CaFe2As2O8 (P1)

The starting structure is that of BaCo2P2O8 (P-3), with Co replaced by Fe, Ba replaced by Ca, and P replaced by As.

Method
VASP relaxed the atoms and the lattice in PBE+U, with PBE PAW potentials (O, Ca_pv, Fe_pv, As), a 520 eV cutoff, Gaussian smearing of 0.05 eV, U = 5.3 eV on Fe d and 5×5×3 k-points along the computed cell's own vectors. r2SCAN was run once at that geometry, with no U, from the same starting spins. The spins are collinear and spin–orbit coupling is left out, so no moment has an orbital part. An atom's moment is the part within a sphere round it, so the atoms' moments needn't add up to the cell's. In a test, such moments on V to Ni lay typically 0.2 to 0.4 μB from measured ordered moments. In a test, a search of spin orders like the one below ended with antiparallel spins for three in four known antiferromagnets, and with parallel ones for seven in eight ferromagnets.

Computing times, on virtual CPUs of a shared Intel Xeon server
Method | k-points | Work | Runs | Total CPU time
PBE+U (VASP) | 5×5×3 | 1 cell of 13 atoms, relaxed | 25 | 8.7 h
r2SCAN (VASP) | 5×5×3 | 1 cell of 13 atoms, fixed geometry | 1 | 38 min
A total includes any relaxation, mostly from another method's geometry, and further runs for band edges, spin states, other properties or references, whose cells and meshes can differ.

The PBE+U formation energy is against the pure elements, each relaxed by the same method but with no U on Fe. It includes the fitted corrections of Wang et al. (2021) that the Materials Project uses: −0.687 eV for each O and −2.256 eV for each Fe. In a test on known compounds, such values lay typically 0.05 eV per atom from measured enthalpies, and over 0.18 in one case of ten. It doesn't show whether the crystal is stable against other compounds.

Structure
The crystal is triclinic, P1 (No. 1), with a = 5.292 Å, b = 5.305 Å, c = 7.958 Å, α = 87.1°, β = 86.8°, γ = 60.1°. These and the sites are of the conventional cell, and the computed one has 13 atoms.

Element | Site | Position | Spin moment in PBE+U (μB) | Spin moment in r2SCAN (μB)
O | 1a | 0.3184, 0.6721, 0.7784 | 0.02 | 0.04
O | 1a | 0.5968, 0.0484, 0.8602 | 0.02 | 0.05
O | 1a | 0.9935, 0.3870, 0.8142 | 0.02 | 0.04
O | 1a | 0.6210, 0.3749, 0.1807 | 0.02 | 0.05
O | 1a | 0.3393, 0.9694, 0.2229 | 0.02 | 0.04
O | 1a | 0.9697, 0.6432, 0.1523 | 0.02 | 0.05
O | 1a | 0.4260, 0.2117, 0.5525 | 0.03 | 0.07
O | 1a | 0.7863, 0.5696, 0.4535 | 0.04 | 0.07
Ca | 1a | 0.9967, 0.0189, 0.0010 | 0.01 | 0.01
Fe | 1a | 0.2778, 0.3572, 0.3223 | 3.74 | 3.62
Fe | 1a | 0.6624, 0.7400, 0.6807 | 3.74 | 3.63
As | 1a | 0.3289, 0.3472, 0.7533 | 0.01 | 0.01
As | 1a | 0.6642, 0.6531, 0.2507 | 0.01 | 0.01

Results
Property | Method and value
Net spin moment of the 13-atom cell | PBE+U gives 8.00 μB, r2SCAN gives 8.00 μB
Formation energy | PBE+U gives −2.032 eV/atom
Volume | PBE+U gives 14.87 Å³ per atom

In PBE+U the state given has parallel spins, and a gap at the computed k-points. Its spins started with sizes of 5 μB on Fe. The crystal was first relaxed from a start with parallel spins, and two other patterns of signs were then tried at that geometry. The first state was taken further. The nearest other had antiparallel spins that cancel, and lay within 1 meV per atom of Fe of it, above or below. So small a difference leaves the true order open. While the symmetry was kept, the lowest of these states had partly filled d levels and no gap. So it was relaxed again with no symmetry, which lets the d orbitals fill otherwise. That lowered it by 167 meV per atom, and gave the structure and values here. The orders weren't compared again. Any distortions of under 0.02 Å were then averaged out. The crystal started in the space group P-3 and ended in P1. That change may belong to this one state at 0 K, and need not be seen in a sample.